Crystal record: Hf2SnS5Se (Cm)

The starting structure is that of HfS2 (P-3m1), with 1/3 of the Hf replaced by Sn and 1/6 of the S replaced by Se in one ordered arrangement.

Structure relaxed by r2SCAN+D3(BJ) in our DFT code. Also run on that structure: the hybrid HSE06+D3(BJ) (our DFT code). Relaxed separately: rVV10 (our DFT code) and the machine-learned potential PET-OMat-S+D3(BJ).

Computing times, on virtual CPUs of a shared AMD EPYC server
Method | k-points | One run
r2SCAN+D3(BJ) (our DFT code) | 7×7×3 | 79 s on 1 CPU
r2SCAN+D3(BJ) (VASP) | 7×7×3 | not given
rVV10 (our DFT code) | 7×7×3 | 64 s on 1 CPU
TPSS (VASP) | 7×7×3 | not given
mTASK (VASP) | 7×7×3 | not given
HISS (our DFT code) | 4×4×2 | 80 s on 1 CPU
HSE06+D3(BJ) (our DFT code) | 4×4×2 | 71 s on 1 CPU
PET-OMat-S+D3(BJ) | n/a | under 1 s on 1 CPU
One run is the wall time to compute the 9-atom cell from scratch, at fixed geometry with those k-points, plus any analysis of its bands, orbitals and charges, which differs between methods.

The formation energy's elemental references include the S8 molecule.

The crystal is monoclinic (Cm). Its primitive cell in fractional coordinates:
a, b, c = 3.66, 7.02, 8.791 Å; α, β, γ = 105.08°, 90°, 105.11°
S 0.3643 0.7287 0.9649
S 0.6377 0.2753 0.0403
S 0.0271 0.0542 0.3061
S 0.2955 0.5911 0.3629
S 0.7011 0.4022 0.6401
Se 0.9794 0.9588 0.6853
Sn 0.0008 0.0016 0.9995
Hf 0.6611 0.3222 0.3418
Hf 0.3329 0.6659 0.6591

Sn has 5 S at 2.56 to 2.62 and 1 Se at 2.70 Å.

Property | r2SCAN+D3(BJ) | HSE06+D3(BJ) | rVV10 | PET-OMat-S+D3(BJ)
Band gap (eV) | 0.90 | 1.37 | 0.36 | n/a
Formation energy (eV/atom) | −1.376 | n/a | −1.202 | −1.232
Volume per atom (Å³) | 23.33 | n/a | 23.88 | 22.59
Bulk modulus (GPa) | n/a | n/a | 35 | 37
Harmonic-mean electron mass (m_e) | 0.532 | n/a | 0.524 | n/a
Harmonic-mean hole mass (m_e) | n/a | n/a | 0.55 | n/a

In r2SCAN+D3(BJ) the gap is indirect; the valence edge is mainly S p and Se p; the conduction edge is mainly Hf d, S p and Sn s.

At 0 K, rVV10 finds no imaginary vibration at the zone centre.